Crystal record: Ba2IrO3 (Immm)

The starting structure is a calculated one from the Alexandria database (agm002170808).

Method
Structure relaxed by r2SCAN in our DFT code. Relaxed separately: PBEsol (our DFT code) and the machine-learned potential SevenNet-0.

Computing times, on virtual CPUs of a shared AMD EPYC server
Method | k-points | One run
r2SCAN (our DFT code) | 10×10×10 | 84 s on 1 CPU
r2SCAN (VASP) | 10×10×10 | not given
PBEsol (our DFT code) | 10×10×10 | 60 s on 1 CPU
r2SCAN+rVV10 (our DFT code) | 10×10×10 | 53 s on 1 CPU
HSE03 (our DFT code) | 10×10×10 | 44 s on 12 CPUs
HSE06 (our DFT code) | 10×10×10 | 47 s on 12 CPUs
SevenNet-0 | n/a | under 1 s on 1 CPU
One run is the wall time to compute the 6-atom cell from scratch, at fixed geometry with those k-points, plus any analysis of its bands, orbitals and charges, which differs between methods.

The density of states is a broadened average over interpolated bands, and can be 20% or more from the value at the Fermi level itself.

Structure
The crystal is orthorhombic (Immm). Its primitive cell in extended XYZ format, in Å:
6
Lattice="-3.8848 0 0 0 4.0206 0 1.9424 -2.0103 -6.7046" pbc="T T T"
O -1.942 0 0
O -1.942 2.01 -4.616
O 0 0 -2.089
Ba -1.942 2.01 -1.964
Ba 0 0 -4.741
Ir 0 0 0

Properties
Formation energy (eV/atom): r2SCAN gives −2.120, PBEsol gives −1.990, SevenNet-0 gives −1.895
Volume per atom (Å³): r2SCAN gives 17.45, PBEsol gives 16.94, SevenNet-0 gives 18.21
Bulk modulus (GPa): PBEsol gives 112, SevenNet-0 gives 71
Density of states at E_F (states/eV per atom): r2SCAN gives 0.27, PBEsol gives 0.26
Shear modulus (GPa): PBEsol gives 53, SevenNet-0 gives 33
Debye temperature from elasticity (K): PBEsol gives 324, SevenNet-0 gives 258
Highest phonon at Γ (cm⁻¹): PBEsol gives 730, SevenNet-0 gives 455

It has no band gap in r2SCAN, and the states at the Fermi level are mainly Ir d and O p. It has none in HSE03 or HSE06 either.

Stability
At 0 K, PBEsol finds no imaginary vibration at the zone centre.